Crystal record: Co3Au3Al2 (Fmmm)

The starting structure is that of Pt3Al (I4/mcm), with Pt replaced by equal parts of Co and Au in one ordered arrangement.

PBEsol: plane-wave DFT, gave the structure
MACE-MPA-0: machine-learned potential, relaxed for itself
r2SCAN: meta-GGA DFT, at the PBEsol geometry

Computing times, on virtual CPUs of a shared Intel Xeon (Granite Rapids) server
Method | k-points | One run
PBEsol | 8×8×8 | 3.3 min on 2 CPUs
r2SCAN | 8×8×8 | 2.4 min on 4 CPUs
MACE-MPA-0 | n/a | under 1 s on 1 CPU
One run is the wall time to compute the 8-atom cell from scratch, at fixed geometry with those k-points, plus any analysis of its bands, orbitals and charges, which differs between methods.

A machine-learned potential finds that this structure, once disturbed, distorts and gains at least 14 meV per atom. The density of states is a broadened average over interpolated bands, and can be 20% or more from the value at the Fermi level itself. The spins were started parallel, and another order may lie lower.

The crystal is orthorhombic, Fmmm (No. 69), with a = 7.480 Å, b = 7.603 Å, c = 7.639 Å. Its sites are Al 8d (1/4, 0, 1/4); Co 8e (1/4, 1/4, 0), 4a (0, 0, 0); Au 4b (0, 0, 1/2), 8c (0, 1/4, 1/4).

Property | PBEsol | MACE-MPA-0 | r2SCAN
Formation energy (eV/atom) | −0.125 | −0.087 | n/a
Spin moment per atom (μB) | 0.32 | n/a | 0.51
Volume per atom (Å³) | 13.58 | 14.30 | n/a
Bulk modulus (GPa) | n/a | 150 | n/a
Density of states at E_F (states/eV per atom) | 0.88 | n/a | 0.45

It has no band gap in PBEsol, and the states at the Fermi level are mainly Co d.

At 0 K, MACE-MPA-0 finds it unstable, with imaginary vibration at the zone centre (down to 50i cm⁻¹).